Relaxed structures: YbCrO3

In YbCrO3, one O atom in 24 (5-fold site) was replaced by N, F or S. All runs used one cell of 40 atoms, in which the atoms and the lattice relaxed.

N substituting for O (5-fold site) in YbCrO3 (Pnma), 1 in 24, spin-polarized, relaxed in PBEsol (VASP):
40
Lattice="-5.494 0.0038 -5.1221 5.4801 0.0003 -5.1073 -0.0044 -7.4009 -5.1118" pbc="T T T"
O -1.087 -6.96 -13.747
Yb 0.395 -5.558 -12.891
Cr -2.765 -7.393 -12.776
O -0.245 -5.546 -10.823
Cr 0.066 -3.685 -10.315
Yb 3.15 -5.567 -10.105
Yb -2.33 -5.512 -10.092
O 0.232 -1.859 -9.619
O -3.814 -6.952 -9.275
O 1.662 -6.96 -9.256
O 1.671 -4.155 -9.264
O -3.822 -4.121 -9.275
O -1.087 -4.111 -8.651
O -1.073 -6.951 -8.626
O 4.401 -4.163 -8.636
O -2.529 -1.847 -8.271
O 2.961 -1.849 -8.27
Yb 0.392 -5.509 -7.807
Cr 2.741 -3.703 -7.666
Cr 2.732 0.003 -7.667
Cr -2.832 -3.672 -7.61
Yb -0.431 -1.868 -7.564
O -2.976 -5.552 -7.068
O 2.494 -5.548 -7.042
N -4.435 -3.305 -6.729
O 1.057 -3.263 -6.712
O 1.054 -0.444 -6.716
O 3.809 -3.264 -6.077
O -1.683 -3.247 -6.08
O -1.673 -0.433 -6.082
O 3.794 -0.438 -6.059
O -0.238 -5.556 -5.73
Yb 2.325 -1.865 -5.218
Yb -3.14 -1.819 -5.219
Cr -0.007 -3.708 -5.113
Cr -5.49 0 -5.125
Cr -0.003 0 -5.115
O 0.222 -1.851 -4.513
Yb -0.429 -1.83 -2.451
O 1.075 -0.469 -1.581

F substituting for O (5-fold site) in YbCrO3 (Pnma), 1 in 24, spin-polarized, relaxed in PBEsol (VASP):
40
Lattice="-5.5343 -0.0239 -5.1239 5.5377 -0.0137 -5.128 -0.0055 -7.4153 -5.153" pbc="T T T"
O -1.083 -7.033 -13.808
Yb 0.411 -5.668 -13
Cr 2.752 -7.413 -12.824
O -0.239 -5.568 -10.918
Cr 0.005 -7.418 -10.285
Yb -2.342 -5.603 -10.175
Cr -0.036 -3.744 -10.213
Yb 3.193 -5.576 -10.148
O 0.261 -1.895 -9.639
O -3.835 -7.015 -9.336
O 1.69 -6.982 -9.324
O -3.846 -4.206 -9.297
O 1.717 -4.147 -9.337
O -1.054 -4.229 -8.65
O -1.061 -7.024 -8.647
O 4.485 -4.156 -8.632
O -2.508 -1.895 -8.331
O 2.986 -1.858 -8.282
Yb 0.442 -5.604 -7.811
Cr -2.696 -3.757 -7.739
Cr 2.768 -3.729 -7.698
Cr -2.766 -0.049 -7.695
Yb -0.421 -1.864 -7.569
O -3.051 -5.56 -7.068
O 2.528 -5.582 -7.103
F -4.487 -3.22 -6.784
O 1.07 -3.28 -6.746
O 1.06 -0.443 -6.745
O -1.71 -3.266 -6.086
O 3.838 -3.261 -6.095
O 3.832 -0.451 -6.079
O -1.69 -0.449 -6.076
O -0.25 -5.571 -5.76
Yb 2.336 -1.866 -5.256
Yb -3.159 -1.826 -5.186
Cr -0.002 -3.717 -5.135
Cr 5.532 -0.028 -5.137
O 0.241 -1.863 -4.516
Yb -0.494 -1.775 -2.488
O 1.078 -0.478 -1.608

S substituting for O (5-fold site) in YbCrO3 (Pnma), 1 in 24, spin-polarized, relaxed in PBEsol (VASP):
40
Lattice="-5.5338 0.0031 -5.1352 5.5873 -0.0319 -5.1906 0.0508 -7.473 -5.1835" pbc="T T T"
O -1.001 -7.066 -13.901
Yb 0.488 -5.675 -13.062
Cr 2.819 -7.469 -12.921
O -0.171 -5.63 -10.954
Cr 0.091 -7.464 -10.366
Cr 0.034 -0.036 -10.31
Yb -2.275 -5.619 -10.241
Yb 3.256 -5.626 -10.226
Cr 0.03 -3.759 -10.237
O 0.324 -1.884 -9.656
O 1.772 -7.057 -9.383
O -3.783 -7.04 -9.371
O -3.742 -4.218 -9.397
O 1.75 -4.246 -9.324
O 4.478 -4.282 -8.803
O -1.018 -7.06 -8.729
O -0.96 -4.298 -8.681
O -2.397 -1.899 -8.4
O 2.989 -1.893 -8.333
Yb 0.531 -5.658 -7.829
Cr -2.577 -3.794 -7.803
Cr 2.85 -3.781 -7.746
Cr -2.724 -0.039 -7.748
Yb -0.345 -1.882 -7.591
O 2.631 -5.647 -7.166
O -2.949 -5.62 -7.139
S -4.484 -3.263 -6.901
O 1.136 -3.322 -6.773
O 1.096 -0.422 -6.789
O 3.853 -3.356 -6.085
O -1.621 -3.268 -6.137
O 3.855 -0.46 -6.138
O -1.661 -0.443 -6.131
O -0.213 -5.615 -5.778
Yb 2.389 -1.925 -5.288
Cr 0.041 -3.758 -5.164
Yb -3.133 -1.792 -5.207
O 0.263 -1.87 -4.587
Yb -0.541 -1.58 -2.585
O 1.06 -0.348 -1.627
